Monoclinic Hf2PtS2Te3Se from first principles

Hf2PtS2Te3Se was built from Sn2PtS2Se4 (Cm; itself made from SnSe2 by substitution) by replacing Sn by Hf, then replacing 75% of the Se by Te in an ordered pattern.

r2SCAN+D3(BJ): meta-GGA DFT (VASP), gave the structure
rev-vdW-DF2: plane-wave DFT (VASP), relaxed for itself

Computing times, on virtual CPUs of a shared AMD EPYC server
Method | k-points | One run
r2SCAN+D3(BJ) (VASP) | 9×9×4 | 3.3 min on 8 CPUs
rev-vdW-DF2 (VASP) | 9×9×4 | 2.3 min on 8 CPUs
One run is the wall time to compute the 9-atom cell from scratch, at fixed geometry with those k-points, plus any analysis of its bands, orbitals and charges, which differs between methods.

The formation energy's elemental references include the S8 molecule. The density of states is a broadened average over interpolated bands, and can be 20% or more from the value at the Fermi level itself.

Method | Formation energy (eV/atom) | Volume per atom (Å³) | Density of states within 0.4 eV of E_F (states/eV per atom)
r2SCAN+D3(BJ) | −0.956 | 26.75 | 0.30
rev-vdW-DF2 | −0.835 | 26.12 | 0.35

It has no band gap in r2SCAN+D3(BJ).

The crystal is monoclinic (Cm). Its primitive cell in JSON:
{"lattice_angstrom": [[0.0, -3.7781, 0.0], [-2.4507, 1.889, -6.8033], [9.4752, 0.0, 0.2992]], "species": ["S", "S", "Te", "Te", "Te", "Se", "Hf", "Hf", "Pt"], "fractional": [[0.1848, 0.3696, 0.1626], [0.8157, 0.6314, 0.8257], [0.4526, 0.9052, 0.1836], [0.5479, 0.0958, 0.8058], [0.1422, 0.2844, 0.5358], [0.8569, 0.7137, 0.5089], [0.9936, 0.9871, 0.9809], [0.6646, 0.3293, 0.3188], [0.3417, 0.6835, 0.6779]]}